Relaxed structures: RbCsSc2S4

In RbCsSc2S4, every S atom was replaced by Se or Te. Each began in the structure of RbCsSc2S4, and the atoms and the lattice relaxed within its symmetry.

RbCsSc2S4 (P-6m2), relaxed in LDA (CP2K):
{"group": "P-6m2", "cell": {"a": 3.776, "c": 15.123}, "sites": [["Cs", "1b", 0, 0, 0.5], ["Rb", "1e", "2/3", "1/3", 0], ["S", "2g", 0, 0, 0.1536], ["S", "2i", "2/3", "1/3", 0.3344], ["Sc", "2h", "1/3", "2/3", 0.244]]}

RbCsSc2Se4 (P-6m2), relaxed in PBEsol (our DFT code):
{"group": "P-6m2", "cell": {"a": 3.978, "c": 15.917}, "sites": [["Cs", "1b", 0, 0, 0.5], ["Rb", "1e", "2/3", "1/3", 0], ["Sc", "2h", "1/3", "2/3", 0.2444], ["Se", "2g", 0, 0, 0.1525], ["Se", "2i", "2/3", "1/3", 0.3362]]}

RbCsSc2Se4 (P-6m2), relaxed in LDA (CP2K):
{"group": "P-6m2", "cell": {"a": 3.946, "c": 15.72}, "sites": [["Cs", "1b", 0, 0, 0.5], ["Rb", "1e", "2/3", "1/3", 0], ["Sc", "2h", "1/3", "2/3", 0.244], ["Se", "2g", 0, 0, 0.1518], ["Se", "2i", "2/3", "1/3", 0.3364]]}

RbCsSc2Te4 (P-6m2), relaxed in PBEsol (our DFT code):
{"group": "P-6m2", "cell": {"a": 4.267, "c": 17.03}, "sites": [["Cs", "1b", 0, 0, 0.5], ["Rb", "1e", "2/3", "1/3", 0], ["Sc", "2h", "1/3", "2/3", 0.2449], ["Te", "2g", 0, 0, 0.1513], ["Te", "2i", "2/3", "1/3", 0.3384]]}

RbCsSc2Te4 (P-6m2), relaxed in LDA (CP2K):
{"group": "P-6m2", "cell": {"a": 4.234, "c": 16.831}, "sites": [["Cs", "1b", 0, 0, 0.5], ["Rb", "1e", "2/3", "1/3", 0], ["Sc", "2h", "1/3", "2/3", 0.2444], ["Te", "2g", 0, 0, 0.1505], ["Te", "2i", "2/3", "1/3", 0.3383]]}

RbCsSc2Se4 (P-6m2), held on the lattice of RbCsSc2S4, relaxed in r2SCAN (our DFT code):
{"group": "P-6m2", "cell": {"a": 3.863, "c": 15.533}, "sites": [["Cs", "1b", 0, 0, 0.5], ["Rb", "1e", "2/3", "1/3", 0], ["Sc", "2h", "1/3", "2/3", 0.2434], ["Se", "2g", 0, 0, 0.1488], ["Se", "2i", "2/3", "1/3", 0.338]]}

RbCsSc2Se4 (P-6m2), held on the lattice of RbCsSc2S4, relaxed in PBEsol (our DFT code):
{"group": "P-6m2", "cell": {"a": 3.816, "c": 15.3}, "sites": [["Cs", "1b", 0, 0, 0.5], ["Rb", "1e", "2/3", "1/3", 0], ["Sc", "2h", "1/3", "2/3", 0.2438], ["Se", "2g", 0, 0, 0.1481], ["Se", "2i", "2/3", "1/3", 0.3395]]}

RbCsSc2Se4 (P-6m2), held on the lattice of RbCsSc2S4, relaxed in LDA (CP2K):
{"group": "P-6m2", "cell": {"a": 3.776, "c": 15.123}, "sites": [["Cs", "1b", 0, 0, 0.5], ["Rb", "1e", "2/3", "1/3", 0], ["Sc", "2h", "1/3", "2/3", 0.2433], ["Se", "2g", 0, 0, 0.1472], ["Se", "2i", "2/3", "1/3", 0.3394]]}
